Relaxed structures: Ge4SSeTe2

Superlattices of Ge4SSeTe2 and Sn4SSeTe2 were built with (001) interfaces. Each has n planes of Ge and then n of Sn, and n was varied. Indices refer to the conventional cell of the ordered crystal (Pm). Each stands free: its atoms and lattice relaxed, so the two kinds of layer share one in-plane lattice. The two pure crystals are given unstrained, in the same structure.

Ge4SSeTe2 (Pm), relaxed in rev-vdW-DF2 (VASP):
{"group": "Pm", "cell": {"a": 4.533, "b": 3.996, "c": 11.136, "beta": 90.57}, "sites": [["Ge", "1a", 0.634, 0, 0.6249], ["Ge", "1a", 0.9071, 0, 0.1151], ["Ge", "1b", 0.1012, 0.5, 0.8641], ["Ge", "1b", 0.4156, 0.5, 0.3896], ["S", "1b", 0.9749, 0.5, 0.6525], ["Se", "1a", 0.4795, 0, 0.8481], ["Te", "1a", 0.9975, 0, 0.3636], ["Te", "1b", 0.4903, 0.5, 0.142]]}

Ge4SSeTe2 (Pm), relaxed in LDA (SIESTA):
{"group": "Pm", "cell": {"a": 4.4, "b": 3.975, "c": 10.854, "beta": 90.57}, "sites": [["Ge", "1a", 0.6337, 0, 0.6195], ["Ge", "1a", 0.9061, 0, 0.106], ["Ge", "1b", 0.0972, 0.5, 0.8681], ["Ge", "1b", 0.4164, 0.5, 0.3995], ["S", "1b", 0.9846, 0.5, 0.6489], ["Se", "1a", 0.4864, 0, 0.851], ["Te", "1a", 0.9922, 0, 0.3634], ["Te", "1b", 0.4835, 0.5, 0.1436]]}

Sn2Ge2SSeTe2 (Pm), 2 + 2 superlattice, relaxed in r2SCAN+rVV10 (VASP):
{"group": "Pm", "cell": {"a": 4.727, "b": 4.067, "c": 11.398, "beta": 90.29}, "sites": [["Ge", "1a", 0.6449, 0, 0.6214], ["Ge", "1b", 0.3955, 0.5, 0.3921], ["S", "1b", 0.9585, 0.5, 0.6479], ["Se", "1a", 0.493, 0, 0.8383], ["Sn", "1a", 0.9158, 0, 0.1111], ["Sn", "1b", 0.1031, 0.5, 0.8667], ["Te", "1a", 0.0055, 0, 0.37], ["Te", "1b", 0.4837, 0.5, 0.1526]]}

Sn2Ge2SSeTe2 (Pm), 2 + 2 superlattice, relaxed in rev-vdW-DF2 (VASP):
{"group": "Pm", "cell": {"a": 4.62, "b": 4.127, "c": 11.442, "beta": 90.24}, "sites": [["Ge", "1a", 0.6476, 0, 0.6203], ["Ge", "1b", 0.3925, 0.5, 0.397], ["S", "1b", 0.9737, 0.5, 0.6431], ["Se", "1a", 0.5078, 0, 0.8426], ["Sn", "1a", 0.9166, 0, 0.1071], ["Sn", "1b", 0.0992, 0.5, 0.8654], ["Te", "1a", 0.9899, 0, 0.3694], ["Te", "1b", 0.4727, 0.5, 0.1552]]}

Sn2Ge2SSeTe2 (Pm), 2 + 2 superlattice, relaxed in LDA (SIESTA):
{"group": "Pm", "cell": {"a": 4.491, "b": 4.096, "c": 11.195, "beta": 90.41}, "sites": [["Ge", "1a", 0.645, 0, 0.614], ["Ge", "1b", 0.3923, 0.5, 0.4072], ["S", "1b", 0.981, 0.5, 0.6385], ["Se", "1a", 0.5137, 0, 0.8442], ["Sn", "1a", 0.9167, 0, 0.1011], ["Sn", "1b", 0.0959, 0.5, 0.8666], ["Te", "1a", 0.9853, 0, 0.3704], ["Te", "1b", 0.47, 0.5, 0.158]]}

Sn2Ge2SSeTe2 (Pm), 4 + 4 superlattice, relaxed in r2SCAN+rVV10 (VASP):
{"group": "Pm", "cell": {"a": 4.711, "b": 4.071, "c": 22.955, "beta": 90.4}, "sites": [["Ge", "1a", 0.639, 0, 0.307], ["Ge", "1a", 0.9016, 0, 0.0631], ["Ge", "1b", 0.1088, 0.5, 0.9371], ["Ge", "1b", 0.4075, 0.5, 0.1908], ["S", "1b", 0.9527, 0.5, 0.3203], ["S", "1b", 0.9879, 0.5, 0.8355], ["Se", "1a", 0.4607, 0, 0.9303], ["Se", "1a", 0.4889, 0, 0.414], ["Sn", "1a", 0.6315, 0, 0.817], ["Sn", "1a", 0.915, 0, 0.5519], ["Sn", "1b", 0.0992, 0.5, 0.429], ["Sn", "1b", 0.4214, 0.5, 0.6986], ["Te", "1a", 0.0154, 0, 0.1808], ["Te", "1a", 0.9828, 0, 0.6818], ["Te", "1b", 0.4776, 0.5, 0.5695], ["Te", "1b", 0.5101, 0.5, 0.0732]]}

Sn2Ge2SSeTe2 (Pm), 4 + 4 superlattice, relaxed in rev-vdW-DF2 (VASP):
{"group": "Pm", "cell": {"a": 4.592, "b": 4.139, "c": 23.084, "beta": 90.42}, "sites": [["Ge", "1a", 0.6386, 0, 0.3074], ["Ge", "1a", 0.8978, 0, 0.0622], ["Ge", "1b", 0.1098, 0.5, 0.9365], ["Ge", "1b", 0.4051, 0.5, 0.1914], ["S", "1b", 0.0064, 0.5, 0.8335], ["S", "1b", 0.9668, 0.5, 0.3182], ["Se", "1a", 0.4781, 0, 0.9329], ["Se", "1a", 0.5029, 0, 0.4166], ["Sn", "1a", 0.6322, 0, 0.8176], ["Sn", "1a", 0.9169, 0, 0.5493], ["Sn", "1b", 0.0929, 0.5, 0.4285], ["Sn", "1b", 0.4246, 0.5, 0.7008], ["Te", "1a", 0.9729, 0, 0.6803], ["Te", "1a", 0.9975, 0, 0.1812], ["Te", "1b", 0.4667, 0.5, 0.571], ["Te", "1b", 0.4908, 0.5, 0.0727]]}

Sn2Ge2SSeTe2 (Pm), 4 + 4 superlattice, relaxed in LDA (SIESTA):
{"group": "Pm", "cell": {"a": 4.451, "b": 4.111, "c": 22.589, "beta": 90.31}, "sites": [["Ge", "1a", 0.6381, 0, 0.3038], ["Ge", "1a", 0.9018, 0, 0.0588], ["Ge", "1b", 0.1064, 0.5, 0.9393], ["Ge", "1b", 0.4084, 0.5, 0.1953], ["S", "1b", 0.0159, 0.5, 0.8329], ["S", "1b", 0.9772, 0.5, 0.3148], ["Se", "1a", 0.4869, 0, 0.9358], ["Se", "1a", 0.5087, 0, 0.4166], ["Sn", "1a", 0.6289, 0, 0.8174], ["Sn", "1a", 0.9159, 0, 0.5455], ["Sn", "1b", 0.0875, 0.5, 0.4282], ["Sn", "1b", 0.4188, 0.5, 0.7052], ["Te", "1a", 0.9645, 0, 0.6802], ["Te", "1a", 0.9939, 0, 0.181], ["Te", "1b", 0.4604, 0.5, 0.5719], ["Te", "1b", 0.4869, 0.5, 0.0732]]}

Sn4SSeTe2 (Pm), relaxed in r2SCAN+rVV10 (VASP):
{"group": "Pm", "cell": {"a": 4.725, "b": 4.226, "c": 11.721, "beta": 90.36}, "sites": [["S", "1b", 0.987, 0.5, 0.6529], ["Se", "1a", 0.4927, 0, 0.8483], ["Sn", "1a", 0.6401, 0, 0.6217], ["Sn", "1a", 0.9018, 0, 0.1075], ["Sn", "1b", 0.1086, 0.5, 0.8694], ["Sn", "1b", 0.4087, 0.5, 0.3954], ["Te", "1a", 0.9834, 0, 0.3608], ["Te", "1b", 0.4777, 0.5, 0.144]]}

Sn4SSeTe2 (Pm), relaxed in LDA (SIESTA):
{"group": "Pm", "cell": {"a": 4.504, "b": 4.245, "c": 11.554, "beta": 90.09}, "sites": [["S", "1b", 0.0077, 0.5, 0.6456], ["Se", "1a", 0.5101, 0, 0.8555], ["Sn", "1a", 0.6328, 0, 0.6205], ["Sn", "1a", 0.9091, 0, 0.1007], ["Sn", "1b", 0.0969, 0.5, 0.8698], ["Sn", "1b", 0.4107, 0.5, 0.4028], ["Te", "1a", 0.9682, 0, 0.3605], ["Te", "1b", 0.4645, 0.5, 0.1446]]}
